Relaxed structures: Ti3CrN4

One point defect at a time was put into Ti3CrN4: Ti vacancy (site 1 of 2); Cr-on-Ti antisite (site 1 of 2); Ti vacancy (site 2 of 2). The perfect cell has 32 atoms. Its lattice was held, and the atoms relaxed.

A neutral Ti vacancy (site 1 of 2) in Ti3CrN4 (Pmmm), 32-atom cell, spin-polarized, relaxed in r2SCAN:
{"group": "Fmm2", "cell": {"a": 8.425, "b": 11.954, "c": 11.874}, "sites": [["Cr", "16e", 0.2461, 0.123, 0.2536], ["N", "8b", 0.25, 0.25, 0.1264], ["N", "8b", 0.25, 0.25, 0.3717], ["N", "8c", 0, 0.1254, 0.0003], ["N", "8c", 0, 0.1255, 0.7495], ["N", "8c", 0, 0.1276, 0.502], ["N", "8c", 0, 0.1283, 0.2462], ["N", "8d", 0.2428, 0, 0.8743], ["N", "8d", 0.2492, 0, 0.128], ["Ti", "4a", 0, 0, 0.1315], ["Ti", "4a", 0, 0, 0.6168], ["Ti", "4a", 0, 0, 0.8699], ["Ti", "8c", 0, 0.2434, 0.3771], ["Ti", "8c", 0, 0.25, 0.1281], ["Ti", "16e", 0.2435, 0.1216, 0.4967]]}

A neutral Ti vacancy (site 1 of 2) in Ti3CrN4 (Pmmm), 32-atom cell, spin-polarized, relaxed in PBEsol:
{"group": "Fmm2", "cell": {"a": 8.366, "b": 11.842, "c": 11.71}, "sites": [["Cr", "16e", 0.2461, 0.1225, 0.2567], ["N", "8b", 0.25, 0.25, 0.1259], ["N", "8b", 0.25, 0.25, 0.3716], ["N", "8c", 0, 0.1249, 0.9999], ["N", "8c", 0, 0.1259, 0.7488], ["N", "8c", 0, 0.127, 0.5015], ["N", "8c", 0, 0.1271, 0.248], ["N", "8d", 0.2485, 0, 0.8723], ["N", "8d", 0.2498, 0, 0.1272], ["Ti", "4a", 0, 0, 0.1354], ["Ti", "4a", 0, 0, 0.6211], ["Ti", "4a", 0, 0, 0.871], ["Ti", "8c", 0, 0.2445, 0.3729], ["Ti", "8c", 0, 0.2498, 0.127], ["Ti", "16e", 0.2451, 0.1218, 0.4956]]}

A neutral Cr-on-Ti antisite (site 1 of 2) in Ti3CrN4 (Pmmm), 32-atom cell, spin-polarized, relaxed in r2SCAN:
{"group": "Fmm2", "cell": {"a": 8.425, "b": 11.954, "c": 11.874}, "sites": [["Cr", "4a", 0, 0, 0.3765], ["Cr", "16e", 0.2496, 0.1253, 0.2495], ["N", "8b", 0.25, 0.25, 0.1267], ["N", "8b", 0.25, 0.25, 0.3715], ["N", "8c", 0, 0.1231, 0.2522], ["N", "8c", 0, 0.1246, 0.4997], ["N", "8c", 0, 0.1255, 0.0005], ["N", "8c", 0, 0.1257, 0.7494], ["N", "8d", 0.2473, 0, 0.3717], ["N", "8d", 0.2497, 0, 0.6279], ["Ti", "4a", 0, 0, 0.1214], ["Ti", "4a", 0, 0, 0.6252], ["Ti", "4a", 0, 0, 0.8743], ["Ti", "8c", 0, 0.2482, 0.877], ["Ti", "8c", 0, 0.2488, 0.1269], ["Ti", "16e", 0.2496, 0.1248, 0.9995]]}

A neutral Cr-on-Ti antisite (site 1 of 2) in Ti3CrN4 (Pmmm), 32-atom cell, spin-polarized, relaxed in PBEsol:
{"group": "Fmm2", "cell": {"a": 8.366, "b": 11.842, "c": 11.71}, "sites": [["Cr", "4a", 0, 0, 0.3806], ["Cr", "16e", 0.2497, 0.1256, 0.7483], ["N", "8b", 0.25, 0.25, 0.1258], ["N", "8b", 0.25, 0.25, 0.3718], ["N", "8c", 0, 0.1227, 0.2538], ["N", "8c", 0, 0.1249, 0.0008], ["N", "8c", 0, 0.1252, 0.5006], ["N", "8c", 0, 0.1257, 0.7499], ["N", "8d", 0.2462, 0, 0.37], ["N", "8d", 0.2498, 0, 0.6272], ["Ti", "4a", 0, 0, 0.1295], ["Ti", "4a", 0, 0, 0.6285], ["Ti", "4a", 0, 0, 0.873], ["Ti", "8c", 0, 0.2492, 0.1277], ["Ti", "8c", 0, 0.2494, 0.8728], ["Ti", "16e", 0.2482, 0.1242, 0.4986]]}

A neutral Ti vacancy (site 2 of 2) in Ti3CrN4 (Pmmm), 32-atom cell, spin-polarized, relaxed in r2SCAN:
{"group": "Fmmm", "cell": {"a": 8.425, "b": 11.874, "c": 11.954}, "sites": [["Cr", "8c", 0, 0.25, 0.25], ["Cr", "8h", 0, 0.247, 0.5], ["N", "8d", 0.25, 0, 0.25], ["N", "8e", 0.25, 0.25, 0], ["N", "8f", 0.25, 0.25, 0.25], ["N", "8g", 0.2438, 0, 0], ["N", "16m", 0, 0.1263, 0.1239], ["N", "16m", 0, 0.1304, 0.3714], ["Ti", "4a", 0, 0, 0], ["Ti", "8i", 0, 0, 0.2553], ["Ti", "32p", 0.2426, 0.1231, 0.3767]]}

A neutral Ti vacancy (site 2 of 2) in Ti3CrN4 (Pmmm), 32-atom cell, spin-polarized, relaxed in PBEsol:
{"group": "Fmmm", "cell": {"a": 8.366, "b": 11.71, "c": 11.842}, "sites": [["Cr", "8c", 0, 0.25, 0.25], ["Cr", "8h", 0, 0.2445, 0.5], ["N", "8d", 0.25, 0, 0.25], ["N", "8e", 0.25, 0.25, 0], ["N", "8f", 0.25, 0.25, 0.25], ["N", "8g", 0.2447, 0, 0], ["N", "16m", 0, 0.127, 0.1245], ["N", "16m", 0, 0.129, 0.3726], ["Ti", "4a", 0, 0, 0], ["Ti", "8i", 0, 0, 0.2555], ["Ti", "32p", 0.2425, 0.1255, 0.3774]]}
